Relaxed structures: Fe2CoPt2Ni3

A uniaxial stress strained Fe2CoPt2Ni3 along [100]. Positive strain is tensile. Indices refer to the conventional cell of the ordered crystal (Pmmm). On the tetragonal axes of the simpler crystal in which Fe and Ni aren't told apart, [100] is of the type <100>. The atoms and the rest of the lattice relaxed, so that the only stress is the imposed one.

Fe2CoPt2Ni3 (Pmmm), -0.75% uniaxial strain along [100], spin-polarized, relaxed in PBEsol (VASP):
{"group": "Pmmm", "cell": {"a": 3.575, "b": 3.673, "c": 7.253}, "sites": [["Co", "1d", 0.5, 0, 0.5], ["Fe", "2q", 0, 0, 0.2519], ["Ni", "1b", 0.5, 0, 0], ["Ni", "2t", 0.5, 0.5, 0.2503], ["Pt", "1e", 0, 0.5, 0], ["Pt", "1g", 0, 0.5, 0.5]]}

Fe2CoPt2Ni3 (Pmmm), -1.5% uniaxial strain along [100], spin-polarized, relaxed in PBEsol (VASP):
{"group": "Pmmm", "cell": {"a": 3.548, "b": 3.683, "c": 7.275}, "sites": [["Co", "1d", 0.5, 0, 0.5], ["Fe", "2q", 0, 0, 0.2518], ["Ni", "1b", 0.5, 0, 0], ["Ni", "2t", 0.5, 0.5, 0.2503], ["Pt", "1e", 0, 0.5, 0], ["Pt", "1g", 0, 0.5, 0.5]]}

Fe2CoPt2Ni3 (Pmmm), -2.25% uniaxial strain along [100], spin-polarized, relaxed in PBEsol (VASP):
{"group": "Pmmm", "cell": {"a": 3.521, "b": 3.692, "c": 7.299}, "sites": [["Co", "1d", 0.5, 0, 0.5], ["Fe", "2q", 0, 0, 0.2518], ["Ni", "1b", 0.5, 0, 0], ["Ni", "2t", 0.5, 0.5, 0.2503], ["Pt", "1e", 0, 0.5, 0], ["Pt", "1g", 0, 0.5, 0.5]]}

Fe2CoPt2Ni3 (Pmmm), -2.25% uniaxial strain along [100], other dimensions held, spin-polarized, relaxed in PBEsol (VASP):
{"group": "Pmmm", "cell": {"a": 3.521, "b": 3.665, "c": 7.231}, "sites": [["Co", "1d", 0.5, 0, 0.5], ["Fe", "2q", 0, 0, 0.2517], ["Ni", "1b", 0.5, 0, 0], ["Ni", "2t", 0.5, 0.5, 0.2503], ["Pt", "1e", 0, 0.5, 0], ["Pt", "1g", 0, 0.5, 0.5]]}
